Relaxed structures: Ag2O

A uniaxial stress strained Ag2O along [110]. Positive strain is tensile. The atoms and the rest of the lattice relaxed, so that the only stress is the imposed one.

Ag2O (Pn-3m), -0.8% uniaxial strain along [110], relaxed in PBE (VASP):
{"group": "Cmme", "cell": {"a": 6.748, "b": 6.843, "c": 4.819}, "sites": [["Ag", "4d", 0, 0, 0.5], ["Ag", "4e", 0.25, 0.25, 0], ["O", "4g", 0, 0.25, 0.7469]]}

Ag2O (Pn-3m), +0.8% uniaxial strain along [110], relaxed in PBE (VASP):
{"group": "Cmme", "cell": {"a": 6.766, "b": 6.857, "c": 4.798}, "sites": [["Ag", "4d", 0, 0, 0.5], ["Ag", "4e", 0.25, 0.25, 0], ["O", "4g", 0, 0.25, 0.7469]]}

Ag2O (Pn-3m), +1.6% uniaxial strain along [110], relaxed in PBE (VASP):
{"group": "Cmme", "cell": {"a": 6.737, "b": 6.912, "c": 4.78}, "sites": [["Ag", "4d", 0, 0, 0.5], ["Ag", "4e", 0.25, 0.25, 0], ["O", "4g", 0, 0.25, 0.7442]]}

Ag2O (Pn-3m), +1.6% uniaxial strain along [110], other dimensions held, relaxed in PBE (VASP):
{"group": "Cmme", "cell": {"a": 6.803, "b": 6.912, "c": 4.81}, "sites": [["Ag", "4d", 0, 0, 0.5], ["Ag", "4e", 0.25, 0.25, 0], ["O", "4g", 0, 0.25, 0.7465]]}
